Relaxed structures: InGa2P2Sb

In InGa2P2Sb, one In atom in 4 was replaced by Mg or Pb. All runs used one cell of 24 atoms, in which the atoms and the lattice relaxed.

InGa2P2Sb (P3m1), relaxed in r2SCAN (VASP):
{"group": "P3m1", "cell": {"a": 4.096, "c": 10.247}, "sites": [["Ga", "1a", 0, 0, 0.0261], ["Ga", "1b", "1/3", "2/3", 0.3259], ["In", "1c", "2/3", "1/3", 0.6411], ["P", "1b", "1/3", "2/3", 0.0941], ["P", "1c", "2/3", "1/3", 0.3941], ["Sb", "1a", 0, 0, 0.7687]]}

Mg substituting for In in InGa2P2Sb (P3m1), 1 in 4, relaxed in PBE (VASP):
{"group": "P3m1", "cell": {"a": 8.125, "c": 10.507}, "sites": [["Ga", "1b", "1/3", "2/3", 0.326], ["Ga", "1c", "2/3", "1/3", 0.0209], ["Ga", "3d", 0.1671, 0.3341, 0.029], ["Ga", "3d", 0.3352, 0.1676, 0.3238], ["In", "3d", 0.0161, 0.5081, 0.6445], ["Mg", "1a", 0, 0, 0.6127], ["P", "1a", 0, 0, 0.3811], ["P", "1b", "1/3", "2/3", 0.0971], ["P", "3d", 0.0008, 0.5004, 0.3985], ["P", "3d", 0.3368, 0.1684, 0.0954], ["Sb", "1c", "2/3", "1/3", 0.765], ["Sb", "3d", 0.151, 0.302, 0.7745]]}

Pb substituting for In in InGa2P2Sb (P3m1), 1 in 4, relaxed in PBE (VASP):
24
Lattice="8.0769 -0.0566 0.1083 -4.0875 7.0798 0 0.1406 0.0812 10.6399" pbc="T T T"
Ga 0.04 0.036 0.258
Ga -1.995 3.581 0.287
Ga 4.086 -0.013 0.42
Ga 2.02 3.565 0.42
P -0.014 2.366 1.035
P -2.057 5.905 1.035
P 4.051 2.352 1.103
P 2.016 5.897 1.167
Ga -0.066 2.327 3.427
Ga -2.117 5.879 3.427
Ga 3.963 2.301 3.507
Ga 1.988 5.881 3.579
P 1.929 1.127 4.152
P -0.096 4.678 4.164
P 6.006 1.127 4.347
P 3.968 4.658 4.347
Pb 2.857 1.663 6.711
In -0.508 4.44 6.685
In 6.373 0.97 6.932
In 4.015 5.054 6.932
Sb 0.646 0.386 8.202
Sb 5.604 3.249 8.414
Sb 1.795 4.058 8.378
Sb 0.313 6.625 8.378

Pb substituting for In in InGa2P2Sb (P3m1), 1 in 4, relaxed in r2SCAN (VASP):
24
Lattice="8.018 -0.0513 0.1014 -4.0534 7.0207 0 0.1326 0.0765 10.4896" pbc="T T T"
Ga 0.039 0.036 0.248
Ga -1.988 3.546 0.269
Ga 4.05 -0.012 0.408
Ga 2.003 3.533 0.408
P -0.019 2.346 1.013
P -2.042 5.851 1.013
P 4.018 2.333 1.08
P 2.005 5.851 1.141
Ga -0.065 2.305 3.38
Ga -2.101 5.832 3.38
Ga 3.932 2.283 3.456
Ga 1.981 5.837 3.524
P 1.913 1.118 4.09
P -0.087 4.643 4.099
P 5.961 1.122 4.282
P 3.941 4.621 4.282
In -0.452 4.432 6.594
Pb 2.793 1.626 6.658
In 6.295 0.972 6.843
In 3.978 4.985 6.843
Sb 0.595 0.356 8.082
Sb 5.625 3.26 8.259
Sb 1.792 4.012 8.261
Sb 0.306 6.586 8.261
